Relaxed structures: NbNiAs

The outermost plane of As on both faces of a (100) film of NbNiAs was replaced by P, Ge or Sb. The film has 18 atoms in its cell. They relaxed, at the in-plane lattice that an earlier step gave it.

A (100) film of NbNiAs, about 9 Å thick, relaxed in PBEsol:
18
Lattice="3.6936 0 0 0 7.2113 0 0 0 21.8986" pbc="T T F"
As 0.923 0.93 6.413
Ni 2.77 6.925 6.989
Nb 2.77 2.431 7.743
Nb 0.923 4.829 7.999
Ni 0.923 0.541 8.822
As 2.77 6.325 9.15
As 0.923 2.75 9.604
Ni 2.77 4.134 9.979
Nb 2.77 1.202 10.827
Nb 0.923 6.01 11.071
Ni 0.923 3.077 11.919
As 2.77 4.462 12.295
As 0.923 0.887 12.749
Ni 2.77 6.671 13.076
Nb 2.77 2.383 13.9
Nb 0.923 4.781 14.155
Ni 0.923 0.286 14.91
As 2.77 6.281 15.486

A (100) film of NbNiAs, about 9 Å thick, relaxed in r2SCAN:
18
Lattice="3.6936 0 0 0 7.2113 0 0 0 21.8986" pbc="T T F"
As 0.923 0.911 6.359
Ni 2.77 6.914 6.95
Nb 2.77 2.442 7.703
Nb 0.923 4.808 7.949
Ni 0.923 0.544 8.794
As 2.77 6.323 9.114
As 0.923 2.749 9.598
Ni 2.77 4.142 9.963
Nb 2.77 1.186 10.826
Nb 0.923 6.026 11.072
Ni 0.923 3.069 11.936
As 2.77 4.462 12.3
As 0.923 0.888 12.784
Ni 2.77 6.667 13.104
Nb 2.77 2.404 13.949
Nb 0.923 4.769 14.195
Ni 0.923 0.298 14.949
As 2.77 6.3 15.54

A (100) film of NbNiAs, about 9 Å thick, with P for the outermost As, relaxed in PBEsol:
18
Lattice="3.6936 0 0 0 7.2113 0 0 0 22.0758" pbc="T T F"
P 0.923 0.835 6.769
Ni 2.77 6.947 6.989
Nb 2.77 2.353 7.822
Nb 0.923 4.864 8.057
Ni 0.923 0.55 8.994
As 2.77 6.321 9.214
As 0.923 2.783 9.695
Ni 2.77 4.135 10.05
Nb 2.77 1.208 10.93
Nb 0.923 6.003 11.146
Ni 0.923 3.076 12.026
As 2.77 4.428 12.38
As 0.923 0.89 12.862
Ni 2.77 6.662 13.082
Nb 2.77 2.347 14.019
Nb 0.923 4.858 14.254
Ni 0.923 0.264 15.087
P 2.77 6.377 15.307

A (100) film of NbNiAs, about 9 Å thick, with P for the outermost As, relaxed in r2SCAN:
18
Lattice="3.6936 0 0 0 7.2113 0 0 0 22.0758" pbc="T T F"
P 0.923 0.832 6.723
Ni 2.77 6.949 6.947
Nb 2.77 2.375 7.779
Nb 0.923 4.838 8.01
Ni 0.923 0.552 8.96
As 2.77 6.317 9.177
As 0.923 2.778 9.691
Ni 2.77 4.142 10.034
Nb 2.77 1.191 10.928
Nb 0.923 6.02 11.148
Ni 0.923 3.069 12.042
As 2.77 4.433 12.385
As 0.923 0.894 12.899
Ni 2.77 6.659 13.115
Nb 2.77 2.373 14.066
Nb 0.923 4.836 14.296
Ni 0.923 0.263 15.128
P 2.77 6.38 15.353

A (100) film of NbNiAs, about 9 Å thick, with Ge for the outermost As, relaxed in PBEsol:
18
Lattice="3.6936 0 0 0 7.2113 0 0 0 22.0758" pbc="T T F"
Ge 0.923 0.894 6.547
Ni 2.77 6.875 7.044
Nb 2.77 2.472 7.798
Nb 0.923 4.809 8.07
Ni 0.923 0.54 8.945
As 2.77 6.322 9.235
As 0.923 2.748 9.676
Ni 2.77 4.134 10.081
Nb 2.77 1.198 10.918
Nb 0.923 6.014 11.158
Ni 0.923 3.077 11.995
As 2.77 4.463 12.399
As 0.923 0.889 12.841
Ni 2.77 6.671 13.131
Nb 2.77 2.403 14.006
Nb 0.923 4.74 14.278
Ni 0.923 0.336 15.032
Ge 2.77 6.317 15.529

A (100) film of NbNiAs, about 9 Å thick, with Ge for the outermost As, relaxed in r2SCAN:
18
Lattice="3.6936 0 0 0 7.2113 0 0 0 22.0758" pbc="T T F"
Ge 0.923 0.867 6.508
Ni 2.77 6.854 6.995
Nb 2.77 2.473 7.756
Nb 0.923 4.795 8.023
Ni 0.923 0.546 8.923
As 2.77 6.321 9.202
As 0.923 2.751 9.668
Ni 2.77 4.14 10.067
Nb 2.77 1.184 10.919
Nb 0.923 6.027 11.157
Ni 0.923 3.071 12.009
As 2.77 4.46 12.407
As 0.923 0.89 12.874
Ni 2.77 6.665 13.153
Nb 2.77 2.417 14.053
Nb 0.923 4.738 14.32
Ni 0.923 0.357 15.081
Ge 2.77 6.344 15.568

A (100) film of NbNiAs, about 9 Å thick, with Sb for the outermost As, relaxed in PBEsol:
18
Lattice="3.6936 0 0 0 7.2113 0 0 0 22.0758" pbc="T T F"
Sb 0.923 0.902 6.173
Ni 2.77 6.758 7.107
Nb 2.77 2.481 7.829
Nb 0.923 4.817 8.091
Ni 0.923 0.525 8.845
As 2.77 6.329 9.278
As 0.923 2.723 9.676
Ni 2.77 4.129 10.086
Nb 2.77 1.202 10.902
Nb 0.923 6.01 11.173
Ni 0.923 3.082 11.99
As 2.77 4.488 12.4
As 0.923 0.882 12.798
Ni 2.77 6.686 13.231
Nb 2.77 2.394 13.985
Nb 0.923 4.731 14.247
Ni 0.923 0.453 14.969
Sb 2.77 6.309 15.903

A (100) film of NbNiAs, about 9 Å thick, with Sb for the outermost As, relaxed in r2SCAN:
18
Lattice="3.6936 0 0 0 7.2113 0 0 0 22.0758" pbc="T T F"
Sb 0.923 0.883 6.116
Ni 2.77 6.744 7.062
Nb 2.77 2.489 7.789
Nb 0.923 4.803 8.042
Ni 0.923 0.536 8.82
As 2.77 6.333 9.24
As 0.923 2.728 9.674
Ni 2.77 4.141 10.064
Nb 2.77 1.185 10.908
Nb 0.923 6.026 11.168
Ni 0.923 3.071 12.011
As 2.77 4.484 12.402
As 0.923 0.878 12.836
Ni 2.77 6.675 13.256
Nb 2.77 2.408 14.034
Nb 0.923 4.722 14.287
Ni 0.923 0.467 15.013
Sb 2.77 6.329 15.959
